Relaxed structures: Bi3Sb3S2Te7

In Bi3Sb3S2Te7, one Te atom in 14 (site 1 of 7) was replaced by As, Se or I. All runs used one cell of 30 atoms, in which the atoms and the lattice relaxed.

Bi3Sb3S2Te7 (P1), relaxed in rVV10:
30
Lattice="0.0081 8.6983 0.0129 2.4546 -0.0127 -10.1761 -11.2663 -2.1852 -0.0565" pbc="T T T"
Te -5.118 -0.021 -10.118
Te -5.114 4.328 -10.112
Te -1.358 2.149 -9.929
Te -1.354 6.498 -9.922
Sb -2.715 0.02 -8.065
Sb -2.711 4.369 -8.059
Sb -6.241 2.154 -8.019
Bi 1.389 2.161 -8.039
Sb -6.237 6.504 -8.013
Bi 1.393 6.51 -8.032
S -7.413 -0.029 -6.718
S -3.939 2.14 -6.737
S -7.409 4.32 -6.711
S -3.935 6.489 -6.731
Te -0.093 -0.014 -6.372
Te -0.089 4.335 -6.366
Te -4.979 -0.01 -3.879
Te -8.757 2.165 -3.898
Te -4.975 4.339 -3.872
Te -8.753 6.514 -3.892
Te -1.294 2.173 -3.753
Te -1.289 6.522 -3.747
Sb -10.001 -0.006 -2.168
Sb -9.997 4.343 -2.162
Bi -6.241 2.164 -2.096
Bi -6.236 6.513 -2.09
Bi -2.518 0.003 -1.95
Bi -2.514 4.352 -1.943
Te -11.184 2.162 -0.068
Te -11.18 6.511 -0.061

As substituting for Te (site 1 of 7) in Bi3Sb3S2Te7 (P1), 1 in 14, relaxed in rVV10:
30
Lattice="0.0408 8.6349 0.072 2.5212 -0.0722 -10.0031 -11.3846 -2.2116 -0.0244" pbc="T T T"
Te -5.113 -0.159 -9.946
Te -5.056 4.134 -9.866
As -8.703 6.323 -9.935
Te -1.317 2.056 -9.789
Te -1.264 6.354 -9.706
Sb -6.527 6.492 -8.067
Bi 1.568 6.477 -7.973
Bi 1.315 2.07 -7.931
Sb -2.782 -0.061 -7.77
Sb -6.273 2.095 -7.796
Sb -2.642 4.491 -7.773
S -7.551 -0.241 -6.624
S -3.985 1.916 -6.472
S -7.454 4.076 -6.513
S -3.73 6.426 -6.463
Te -0.051 -0.141 -6.207
Te 0.006 4.26 -6.187
Te -4.958 -0.079 -3.791
Te -8.844 2.091 -3.792
Te -1.258 2.165 -3.75
Te -4.981 4.265 -3.832
Te -8.786 6.378 -3.74
Te -1.207 6.494 -3.597
Sb -10.064 -0.067 -2.133
Bi -6.322 2.147 -2.103
Bi -6.246 6.427 -1.989
Bi -2.507 0.068 -1.891
Bi -2.532 4.294 -1.87
Sb -10.118 4.432 -1.801
Te -11.277 2.045 -0.016

Se substituting for Te (site 1 of 7) in Bi3Sb3S2Te7 (P1), 1 in 14, relaxed in rVV10:
30
Lattice="0.0041 8.6682 0.0106 2.4425 -0.0113 -10.1392 -11.2377 -2.1723 -0.0624" pbc="T T T"
Te -5.115 -0.011 -10.095
Te -5.101 4.313 -10.083
Te -1.368 2.148 -9.894
Te -1.371 6.488 -9.902
Bi 1.409 2.101 -8.067
Bi 1.392 6.539 -8.078
Sb -2.722 0.01 -8.036
Sb -6.243 2.166 -8.001
Sb -2.706 4.324 -8.024
Sb -6.267 6.488 -8.014
S -7.41 -0.036 -6.695
S -3.928 2.159 -6.708
S -7.416 4.322 -6.697
S -4.003 6.478 -6.723
Te -0.106 -0.014 -6.355
Te -0.018 4.32 -6.409
Te -4.974 4.324 -3.889
Te -8.745 6.501 -3.881
Te -4.898 -0.001 -3.839
Te -8.787 2.161 -3.81
Te -1.279 2.162 -3.739
Te -1.275 6.505 -3.734
Sb -9.999 -0.045 -2.103
Bi -6.221 2.154 -2.084
Sb -9.99 4.375 -2.09
Bi -6.214 6.503 -2.11
Bi -2.523 4.336 -1.966
Bi -2.432 -0.003 -1.878
Te -11.161 2.161 -0.07
Se -11.191 6.492 -0.088

I substituting for Te (site 1 of 7) in Bi3Sb3S2Te7 (P1), 1 in 14, relaxed in rVV10:
30
Lattice="0.0318 8.9103 0.0187 2.3437 -0.0129 -10.1443 -11.1918 -2.2689 -0.1603" pbc="T T T"
Te -5.17 -0.074 -10.139
Te -5.179 4.428 -10.143
Te -1.426 2.208 -9.943
Te -1.411 6.674 -9.949
Sb -2.751 -0.052 -8.101
Sb -2.85 4.328 -8.148
Bi 1.268 2.248 -7.96
Sb -6.317 2.309 -8.027
Sb -6.169 6.887 -7.955
Bi 1.294 6.538 -7.931
S -3.965 2.307 -6.793
S -7.409 -0.021 -6.737
S -7.478 4.212 -6.711
S -3.955 6.811 -6.732
Te -0.154 -0.046 -6.386
Te -0.154 4.384 -6.352
Te -8.672 2.146 -4.022
Te -8.663 6.616 -3.992
Te -4.995 -0.008 -3.892
Te -4.936 4.443 -3.864
Te -1.293 6.642 -3.761
Te -1.296 2.212 -3.738
Sb -9.895 -0.01 -2.377
Sb -9.898 4.33 -2.428
Bi -2.607 -0.033 -2.062
Bi -6.188 2.269 -2.111
Bi -6.198 6.655 -2.078
Bi -2.467 4.442 -1.924
Te -11.074 2.158 -0.171
I -11.071 6.599 -0.157
